Crystal record: Ba2ZrPdO6 (Fm-3m)

The starting structure is a calculated one from the Alexandria database (agm002300014).

r2SCAN: meta-GGA DFT (our DFT code), gave the structure
HSE06: hybrid DFT (our DFT code), relaxed for itself
PBEsol: plane-wave DFT (our DFT code), relaxed for itself
MACE-MPA-0+D3(BJ): machine-learned potential, relaxed for itself

Computing times, on virtual CPUs of a shared AMD EPYC server
Method | k-points | One run
r2SCAN (our DFT code) | 6×6×6 | 24 s on 1 CPU
PBEsol (our DFT code) | 6×6×6 | 14 s on 1 CPU
r2SCAN+D3(BJ) (our DFT code) | 6×6×6 | 32 s on 1 CPU
mBEEF (VASP) | 6×6×6 | not given
LC-ωPBE (our DFT code) | 3×3×3 | 27 s on 1 CPU
HSE06 (our DFT code) | 3×3×3 | 22 s on 1 CPU
MACE-MPA-0+D3(BJ) | n/a | 1 s on 1 CPU
PBEsol+DMFT (w2dynamics) | 12×12×12 | not given
One run is the wall time to compute the 10-atom cell from scratch, at fixed geometry with those k-points, plus any analysis of its bands, orbitals and charges, which differs between methods. Semilocal runs correct the energies, forces and stresses of LC-ωPBE (our DFT code) and HSE06 (our DFT code) for a coarse k-mesh, and a single run's time leaves them out. DMFT's k-points and times are for primitive cells, which can have fewer atoms, and one run covers its bands and all the iterations of its loop.

The HSE06 k-mesh is coarse, which can put its gap about 0.05 eV off.

{"space_group": "Fm-3m (No. 225)", "abc_angstrom": [8.191, 8.191, 8.191], "angles": [90, 90, 90], "sites": [["O", "24e", 0, 0, 0.2459], ["Zr", "4b", 0, 0, 0.5], ["Pd", "4a", 0, 0, 0], ["Ba", "8c", 0.25, 0.25, 0.25]]}

Zr has 6 O at 2.08 Å; Pd has 6 O at 2.01 Å.

At 0 K, r2SCAN finds no imaginary vibration at the zone centre.

Property | r2SCAN | HSE06 | PBEsol | MACE-MPA-0+D3(BJ)
Band gap (eV) | 1.46 | 2.90 | 1.18 | n/a
Formation energy (eV/atom) | −2.624 | −2.428 | −2.475 | −2.531
Volume per atom (Å³) | 13.74 | 13.54 | 13.45 | 14.07
Mean static permittivity | 24.1 | n/a | n/a | n/a
Bulk modulus (GPa) | n/a | 170 | 167 | 141
Mean electronic permittivity | 6.43 | n/a | n/a | n/a
Shear modulus (GPa) | n/a | 103 | 97 | 72

In r2SCAN the gap is direct; the valence edge is mainly O p and Pd d; the conduction edge is mainly Pd d and O p. LC-ωPBE typically makes a semiconductor's gap 4.5 eV too wide. The hybrid LC-ωPBE in our DFT code disagrees on the band gap, giving 8.42 eV. Dynamical mean-field theory (PBEsol+DMFT in w2dynamics; U = 5.2 eV and J = 0.7 eV on Pd d; a static U of 8 eV on O p) describes the paramagnet at 600 K. Such results depend on U and J, and a gap is typically 0.6 eV off. The paramagnet is an insulator, whose states are 42% Pd d just below the gap and 50% just above. It has a gap of about 2.4 eV and no large unscreened d moment.